Relaxed structures: Cs2AsBr5

In Cs2AsBr5, one Cs atom in 8 was replaced by K or Ba. All runs used one cell of 32 atoms, in which the atoms and the lattice relaxed.

Cs2AsBr5 (I4mm), relaxed in PBEsol (our DFT code):
{"group": "I4mm", "cell": {"a": 7.937, "c": 9.729}, "sites": [["As", "2a", 0, 0, 0.2319], ["Br", "2a", 0, 0, 0.9876], ["Br", "8c", 0.2349, 0.2349, 0.2505], ["Cs", "4b", 0, 0.5, 0.0003]]}

Cs2AsBr5 (I4mm), relaxed in HSE06 (VASP):
{"group": "I4mm", "cell": {"a": 8.167, "c": 9.94}, "sites": [["As", "2a", 0, 0, 0.2332], ["Br", "2a", 0, 0, 0.9957], ["Br", "8c", 0.229, 0.229, 0.2489], ["Cs", "4b", 0, 0.5, 0.4988]]}

K substituting for Cs in Cs2AsBr5 (I4mm), 1 in 8, relaxed in r2SCAN (our DFT code):
{"group": "Fmm2", "cell": {"a": 16.109, "b": 16.109, "c": 19.544}, "sites": [["As", "8c", 0, 0.2457, 0.6353], ["As", "8d", 0.2477, 0, 0.8816], ["Br", "8c", 0, 0.2476, 0.256], ["Br", "8d", 0.246, 0, 0.003], ["Br", "16e", 0.1156, 0.1279, 0.6312], ["Br", "16e", 0.1166, 0.1366, 0.1235], ["Br", "16e", 0.1305, 0.1146, 0.8704], ["Br", "16e", 0.1343, 0.1173, 0.3755], ["Cs", "4a", 0, 0, 0.2496], ["Cs", "4a", 0, 0, 0.5009], ["Cs", "4a", 0, 0, 0.9998], ["Cs", "8b", 0.25, 0.25, 0.0001], ["Cs", "8b", 0.25, 0.25, 0.2503], ["K", "4a", 0, 0, 0.7506]]}

K substituting for Cs in Cs2AsBr5 (I4mm), 1 in 8, relaxed in PBEsol (our DFT code):
{"group": "Fmm2", "cell": {"a": 15.833, "b": 15.834, "c": 19.277}, "sites": [["As", "8c", 0, 0.2481, 0.6178], ["As", "8d", 0.2464, 0, 0.8646], ["Br", "8c", 0, 0.2462, 0.4945], ["Br", "8d", 0.247, 0, 0.2418], ["Br", "16e", 0.1158, 0.1298, 0.6297], ["Br", "16e", 0.118, 0.1332, 0.1247], ["Br", "16e", 0.1275, 0.1167, 0.8695], ["Br", "16e", 0.1353, 0.1175, 0.377], ["Cs", "4a", 0, 0, 0.2511], ["Cs", "4a", 0, 0, 0.5011], ["Cs", "4a", 0, 0, 0.9993], ["Cs", "8b", 0.25, 0.25, 0.0004], ["Cs", "8b", 0.25, 0.25, 0.2503], ["K", "4a", 0, 0, 0.7498]]}

K substituting for Cs in Cs2AsBr5 (I4mm), 1 in 8, relaxed in HSE06 (VASP):
{"group": "Fmm2", "cell": {"a": 16.268, "b": 16.27, "c": 19.697}, "sites": [["As", "8c", 0, 0.2472, 0.6187], ["As", "8d", 0.2455, 0, 0.8649], ["Br", "8c", 0, 0.245, 0.4988], ["Br", "8d", 0.2479, 0, 0.2455], ["Br", "16e", 0.1128, 0.1322, 0.6293], ["Br", "16e", 0.1155, 0.1365, 0.1238], ["Br", "16e", 0.1297, 0.1137, 0.8684], ["Br", "16e", 0.1388, 0.1149, 0.3762], ["Cs", "4a", 0, 0, 0.2502], ["Cs", "4a", 0, 0, 0.4999], ["Cs", "4a", 0, 0, 0.9991], ["Cs", "8b", 0.25, 0.25, 0.2496], ["Cs", "8b", 0.25, 0.25, 0.4998], ["K", "4a", 0, 0, 0.7497]]}

Ba substituting for Cs in Cs2AsBr5 (I4mm), 1 in 8, relaxed in r2SCAN (our DFT code):
{"group": "Fmm2", "cell": {"a": 15.891, "b": 15.913, "c": 19.694}, "sites": [["As", "8c", 0, 0.2461, 0.6354], ["As", "8d", 0.2498, 0, 0.3761], ["Ba", "4a", 0, 0, 0.7518], ["Br", "8c", 0, 0.243, 0.257], ["Br", "8d", 0.2415, 0, 0.0021], ["Br", "16e", 0.1169, 0.1386, 0.1215], ["Br", "16e", 0.1174, 0.1192, 0.6411], ["Br", "16e", 0.1248, 0.1147, 0.8642], ["Br", "16e", 0.1333, 0.1179, 0.3764], ["Cs", "4a", 0, 0, 0.2492], ["Cs", "4a", 0, 0, 0.5038], ["Cs", "4a", 0, 0, 0.9988], ["Cs", "8b", 0.25, 0.25, 0.2507], ["Cs", "8b", 0.25, 0.25, 0.4988]]}

Ba substituting for Cs in Cs2AsBr5 (I4mm), 1 in 8, relaxed in PBEsol (our DFT code):
{"group": "Fmm2", "cell": {"a": 15.642, "b": 15.643, "c": 19.344}, "sites": [["As", "8c", 0, 0.2448, 0.6349], ["As", "8d", 0.2499, 0, 0.8775], ["Ba", "4a", 0, 0, 0.7517], ["Br", "8c", 0, 0.244, 0.2594], ["Br", "8d", 0.2416, 0, 0.004], ["Br", "16e", 0.1178, 0.1178, 0.6404], ["Br", "16e", 0.1181, 0.1378, 0.1211], ["Br", "16e", 0.124, 0.1152, 0.8639], ["Br", "16e", 0.132, 0.1194, 0.3761], ["Cs", "4a", 0, 0, 0.2483], ["Cs", "4a", 0, 0, 0.5026], ["Cs", "4a", 0, 0, 0.999], ["Cs", "8b", 0.25, 0.25, 0.2501], ["Cs", "8b", 0.25, 0.25, 0.4982]]}

Ba substituting for Cs in Cs2AsBr5 (I4mm), 1 in 8, relaxed in HSE06 (our DFT code):
{"group": "Fmm2", "cell": {"a": 16.045, "b": 16.119, "c": 19.935}, "sites": [["As", "8c", 0, 0.2444, 0.6383], ["As", "8d", 0.2484, 0, 0.8735], ["Ba", "4a", 0, 0, 0.7528], ["Br", "8c", 0, 0.2395, 0.2556], ["Br", "8d", 0.2379, 0, 0.0011], ["Br", "16e", 0.1148, 0.1434, 0.1209], ["Br", "16e", 0.1151, 0.1195, 0.6451], ["Br", "16e", 0.1252, 0.1127, 0.8619], ["Br", "16e", 0.1367, 0.1155, 0.3764], ["Cs", "4a", 0, 0, 0.2496], ["Cs", "4a", 0, 0, 0.5048], ["Cs", "4a", 0, 0, 0.9978], ["Cs", "8b", 0.25, 0.25, 0.2512], ["Cs", "8b", 0.25, 0.25, 0.4974]]}
